Relaxed structures: Si2Se

One point defect at a time was put into a sheet of Si2Se: Si vacancy (next to 4 Si); Se-on-Si antisite (next to 2 Se and 2 Si); Si-on-Se antisite. The perfect cell has 24 atoms. Its lattice was held, and the atoms relaxed.

A sheet of Si2Se, relaxed in HSE06:
24
Lattice="3.9229 7.1994 0 -7.8457 0 0 0 0 20.0686" pbc="T T F"
Se -5.884 2.7 6.543
Se -1.961 2.7 6.543
Se -1.961 6.299 6.543
Se 1.961 6.299 6.543
Si -5.884 0.9 7.998
Si -1.961 0.9 7.998
Si -1.961 4.5 7.998
Si 1.961 4.5 7.998
Si -3.923 0.9 9.31
Si 0 0.9 9.31
Si -3.923 4.5 9.31
Si 0 4.5 9.31
Si -3.923 2.7 10.758
Si 0 2.7 10.758
Si -3.923 6.299 10.758
Si 0 6.299 10.758
Si -5.884 2.7 12.071
Si -1.961 2.7 12.071
Si -1.961 6.299 12.071
Si 1.961 6.299 12.071
Se -5.884 0.9 13.526
Se -1.961 0.9 13.526
Se -1.961 4.5 13.526
Se 1.961 4.5 13.526

A sheet of Si2Se, relaxed in PBEsol:
24
Lattice="3.9156 7.1825 0 -7.8311 0 0 0 0 20.0686" pbc="T T F"
Se -5.873 2.693 6.541
Se -1.958 2.693 6.541
Se -1.958 6.285 6.541
Se 1.958 6.285 6.541
Si -5.873 0.898 8.007
Si -1.958 0.898 8.007
Si -1.958 4.489 8.007
Si 1.958 4.489 8.007
Si -3.916 0.898 9.311
Si 0 0.898 9.311
Si -3.916 4.489 9.311
Si 0 4.489 9.311
Si -3.916 2.693 10.757
Si 0 2.693 10.757
Si -3.916 6.285 10.757
Si 0 6.285 10.757
Si -5.873 2.693 12.062
Si -1.958 2.693 12.062
Si -1.958 6.285 12.062
Si 1.958 6.285 12.062
Se -5.873 0.898 13.527
Se -1.958 0.898 13.527
Se -1.958 4.489 13.527
Se 1.958 4.489 13.527

A sheet of Si2Se, relaxed in r2SCAN:
24
Lattice="3.9232 7.2111 0 -7.8464 0 0 0 0 20.0686" pbc="T T F"
Se -5.885 2.704 6.539
Se -1.962 2.704 6.539
Se -1.962 6.31 6.539
Se 1.962 6.31 6.539
Si -5.885 0.901 7.996
Si -1.962 0.901 7.996
Si -1.962 4.507 7.996
Si 1.962 4.507 7.996
Si -3.923 0.901 9.311
Si 0 0.901 9.311
Si -3.923 4.507 9.311
Si 0 4.507 9.311
Si -3.923 2.704 10.757
Si 0 2.704 10.757
Si -3.923 6.31 10.757
Si 0 6.31 10.757
Si -5.885 2.704 12.073
Si -1.962 2.704 12.073
Si -1.962 6.31 12.073
Si 1.962 6.31 12.073
Se -5.885 0.901 13.53
Se -1.962 0.901 13.53
Se -1.962 4.507 13.53
Se 1.962 4.507 13.53

A neutral Si vacancy (next to 4 Si) in a sheet of Si2Se, 24-atom cell, relaxed in HSE06:
23
Lattice="3.9229 7.1994 0 -7.8457 0 0 0 0 20.0686" pbc="T T F"
Se -5.75 2.704 6.565
Se -2.096 2.704 6.565
Se -1.827 6.295 6.565
Se 1.827 6.295 6.565
Si -5.807 0.9 8
Si -2.039 0.9 8
Si -1.961 4.5 8.034
Si 1.961 4.5 8.034
Si 0 4.199 9.346
Si -3.923 4.8 9.346
Si -3.923 0.9 9.366
Si 0 2.182 10.738
Si -3.923 2.828 10.736
Si 0 6.172 10.736
Si -3.923 6.817 10.738
Si -5.887 2.643 12.046
Si -1.959 2.643 12.046
Si -1.964 6.356 12.046
Si 1.964 6.356 12.046
Se -1.961 4.5 13.438
Se 1.961 4.5 13.438
Se -5.762 0.9 13.56
Se -2.084 0.9 13.56

A neutral Si vacancy (next to 4 Si) in a sheet of Si2Se, 24-atom cell, relaxed in PBEsol:
23
Lattice="3.9156 7.1825 0 -7.8311 0 0 0 0 20.0686" pbc="T T F"
Se -5.723 2.684 6.588
Se -2.108 2.684 6.588
Se -1.807 6.295 6.588
Se 1.807 6.295 6.588
Si -1.958 4.489 8.043
Si 1.958 4.489 8.043
Si -5.864 0.898 8.066
Si -1.967 0.898 8.066
Si -3.916 0.898 9.348
Si 0 4.181 9.346
Si -3.916 4.797 9.346
Si 0 2.159 10.702
Si -3.916 2.822 10.725
Si 0 6.156 10.725
Si -3.916 6.819 10.702
Si -5.881 2.638 12.023
Si -1.95 2.638 12.023
Si -1.966 6.341 12.023
Si 1.966 6.341 12.023
Se -1.958 4.489 13.43
Se 1.958 4.489 13.43
Se -5.746 0.898 13.547
Se -2.085 0.898 13.547

A neutral Si vacancy (next to 4 Si) in a sheet of Si2Se, 24-atom cell, relaxed in r2SCAN:
23
Lattice="3.9232 7.2111 0 -7.8464 0 0 0 0 20.0686" pbc="T T F"
Se -5.759 2.709 6.562
Se -2.087 2.709 6.562
Se -1.836 6.305 6.562
Se 1.836 6.305 6.562
Si -5.823 0.901 8.003
Si -2.024 0.901 8.003
Si -1.962 4.507 8.033
Si 1.962 4.507 8.033
Si 0 4.213 9.348
Si -3.923 4.801 9.348
Si -3.923 0.901 9.352
Si 0 2.19 10.737
Si -3.923 2.824 10.733
Si 0 6.19 10.733
Si -3.923 6.823 10.737
Si -5.888 2.648 12.048
Si -1.959 2.648 12.048
Si -1.964 6.366 12.048
Si 1.964 6.366 12.048
Se -1.962 4.507 13.443
Se 1.962 4.507 13.443
Se -5.767 0.901 13.565
Se -2.079 0.901 13.565

A neutral Se-on-Si antisite (next to 2 Se and 2 Si) in a sheet of Si2Se, 24-atom cell, relaxed in HSE06:
24
Lattice="3.9229 7.1994 0 -7.8457 0 0 0 0 20.0686" pbc="T T F"
Se -5.884 3.101 6.348
Se -1.961 5.899 6.348
Se -1.961 2.603 6.582
Se 1.961 6.396 6.582
Se -5.884 0.9 7.816
Si -1.961 4.402 7.987
Si 1.961 4.597 7.987
Si -1.961 0.9 8.061
Si -3.923 4.5 9.302
Si 0 4.5 9.302
Si -3.93 0.9 9.388
Si 0.007 0.9 9.388
Si -3.957 2.728 10.783
Si 0.034 2.728 10.783
Si -3.889 6.271 10.783
Si -0.034 6.271 10.783
Si -5.884 2.707 12.132
Si -1.961 2.695 12.062
Si -1.961 6.292 12.132
Si 1.961 6.304 12.062
Se -1.961 0.9 13.517
Se -5.884 0.9 13.581
Se -1.961 4.471 13.557
Se 1.961 4.529 13.557

A neutral Se-on-Si antisite (next to 2 Se and 2 Si) in a sheet of Si2Se, 24-atom cell, relaxed in PBEsol:
24
Lattice="3.9156 7.1825 0 -7.8311 0 0 0 0 20.0686" pbc="T T F"
Se -5.873 3.087 6.346
Se -1.958 5.892 6.346
Se -1.958 2.601 6.578
Se 1.958 6.377 6.578
Se -5.873 0.898 7.809
Si -1.958 4.394 7.994
Si 1.958 4.584 7.994
Si -1.958 0.898 8.078
Si -3.916 4.489 9.309
Si 0 4.489 9.309
Si -3.918 0.898 9.38
Si 0.003 0.898 9.38
Si -3.946 2.717 10.783
Si 0.031 2.717 10.783
Si -3.885 6.261 10.783
Si -0.031 6.261 10.783
Si -5.873 2.7 12.125
Si -1.958 2.688 12.057
Si -1.958 6.278 12.125
Si 1.958 6.29 12.057
Se -1.958 0.898 13.523
Se -5.873 0.898 13.584
Se -1.958 4.465 13.56
Se 1.958 4.513 13.56

A neutral Se-on-Si antisite (next to 2 Se and 2 Si) in a sheet of Si2Se, 24-atom cell, relaxed in r2SCAN:
24
Lattice="3.9232 7.2111 0 -7.8464 0 0 0 0 20.0686" pbc="T T F"
Se -5.885 3.115 6.324
Se -1.962 5.899 6.324
Se -1.962 2.602 6.583
Se 1.962 6.412 6.583
Se -5.885 0.901 7.822
Si -1.962 4.414 7.976
Si 1.962 4.6 7.976
Si -1.962 0.901 8.068
Si -3.923 4.507 9.299
Si 0 4.507 9.299
Si -3.927 0.901 9.398
Si 0.003 0.901 9.398
Si -3.955 2.736 10.784
Si 0.032 2.736 10.784
Si -3.891 6.278 10.784
Si -0.032 6.278 10.784
Si -5.885 2.714 12.133
Si -1.962 2.702 12.068
Si -1.962 6.3 12.133
Si 1.962 6.312 12.068
Se -1.962 0.901 13.522
Se -5.885 0.901 13.581
Se -1.962 4.479 13.565
Se 1.962 4.535 13.565

A neutral Si-on-Se antisite in a sheet of Si2Se, 24-atom cell, relaxed in HSE06:
24
Lattice="3.9229 7.1994 0 -7.8457 0 0 0 0 20.0686" pbc="T T F"
Si 1.307 2.7 6.384
Se -1.971 6.258 6.541
Se 1.952 6.341 6.541
Se -1.336 2.7 6.668
Si -5.977 0.933 7.925
Si 1.869 4.467 7.925
Si -1.901 0.841 8.063
Si -1.901 4.558 8.063
Si -3.974 0.949 9.239
Si -3.974 4.451 9.239
Si 0.029 0.842 9.384
Si 0.029 4.558 9.384
Si -3.943 2.7 10.744
Si -0.001 2.7 10.756
Si -3.917 6.221 10.764
Si 0.006 6.378 10.764
Si -5.896 2.7 12.076
Si -1.968 2.7 12.056
Si -1.956 6.297 12.075
Si 1.967 6.302 12.075
Se -5.92 0.899 13.531
Se -1.944 0.909 13.521
Se -1.944 4.491 13.521
Se 1.925 4.5 13.531

A neutral Si-on-Se antisite in a sheet of Si2Se, 24-atom cell, relaxed in PBEsol:
24
Lattice="3.9156 7.1825 0 -7.8311 0 0 0 0 20.0686" pbc="T T F"
Si 1.265 2.693 6.387
Se -1.952 6.248 6.531
Se 1.963 6.321 6.531
Se -1.314 2.693 6.662
Si -5.977 0.94 7.921
Si 1.854 4.447 7.921
Si -1.903 0.832 8.07
Si -1.903 4.555 8.07
Si -3.978 0.952 9.23
Si -3.978 4.434 9.23
Si 0.025 0.834 9.388
Si 0.025 4.553 9.388
Si -3.924 2.693 10.746
Si 0.01 2.693 10.755
Si -3.897 6.193 10.763
Si 0.018 6.376 10.763
Si -5.875 2.693 12.074
Si -1.953 2.693 12.053
Si -1.941 6.282 12.072
Si 1.975 6.287 12.072
Se -5.926 0.897 13.54
Se -1.942 0.907 13.53
Se -1.942 4.48 13.53
Se 1.905 4.49 13.54

A neutral Si-on-Se antisite in a sheet of Si2Se, 24-atom cell, relaxed in r2SCAN:
24
Lattice="3.9232 7.2111 0 -7.8464 0 0 0 0 20.0686" pbc="T T F"
Si 1.311 2.704 6.387
Se -1.968 6.269 6.539
Se 1.955 6.351 6.539
Se -1.349 2.704 6.651
Si -5.975 0.939 7.923
Si 1.871 4.47 7.923
Si -1.903 0.844 8.06
Si -1.903 4.564 8.06
Si -3.973 0.951 9.242
Si -3.973 4.458 9.242
Si 0.028 0.845 9.384
Si 0.028 4.563 9.384
Si -3.942 2.704 10.744
Si 0.001 2.704 10.757
Si -3.916 6.233 10.762
Si 0.007 6.386 10.762
Si -5.895 2.704 12.08
Si -1.967 2.704 12.059
Si -1.956 6.308 12.076
Si 1.967 6.312 12.076
Se -5.92 0.9 13.536
Se -1.946 0.91 13.525
Se -1.946 4.499 13.525
Se 1.926 4.508 13.536
